Computed properties of ZrTiGe2Si2 (C2)

The starting structure is that of TiSi2 (Fddd), with half of the Si replaced by Ge and half of the Ti replaced by Zr in one ordered arrangement.

Method
We optimised the atoms and lattice with plane-wave PBEsol, keeping the symmetry. For comparison we relaxed it with the machine-learned potential MACE-MPA-0.

Computing times, on virtual CPUs of a shared Intel Xeon (Granite Rapids) server
Method | k-points | One run
PBEsol | 10×10×8 | 2.3 min on 2 CPUs
r2SCAN | 10×10×8 | 4 min on 1 CPU
MACE-MPA-0 | n/a | under 1 s on 1 CPU
One run is the wall time to compute the 6-atom cell from scratch, at fixed geometry with those k-points, plus any analysis of its bands, orbitals and charges, which differs between methods.

The density of states is a broadened average over interpolated bands, and can be 20% or more from the value at the Fermi level itself.

Structure
The crystal is monoclinic (C2). Its primitive cell in extended XYZ format, in Å:
6
Lattice="2.5084 -4.2876 0.0025 2.5084 4.2876 0.0025 -2.504 0 4.4169" pbc="T T T"
Si 2.508 2.883 0.002
Si 1.256 0.762 2.211
Ti 1.256 -2.132 2.211
Ge 2.508 -2.892 0.002
Ge 1.256 3.515 2.211
Zr 2.508 0.008 0.002

Properties
Formation energy (eV/atom): PBEsol gives −0.582, MACE-MPA-0 gives −0.462
Volume per atom (Å³): PBEsol gives 15.84, MACE-MPA-0 gives 16.13
Bulk modulus (GPa): MACE-MPA-0 gives 134
Density of states at E_F (states/eV per atom): PBEsol gives 0.35

It has no band gap in PBEsol, and the states at the Fermi level are mainly Ti d and Zr d.

Stability
At 0 K, MACE-MPA-0 finds no imaginary vibration in a supercell of 48 atoms.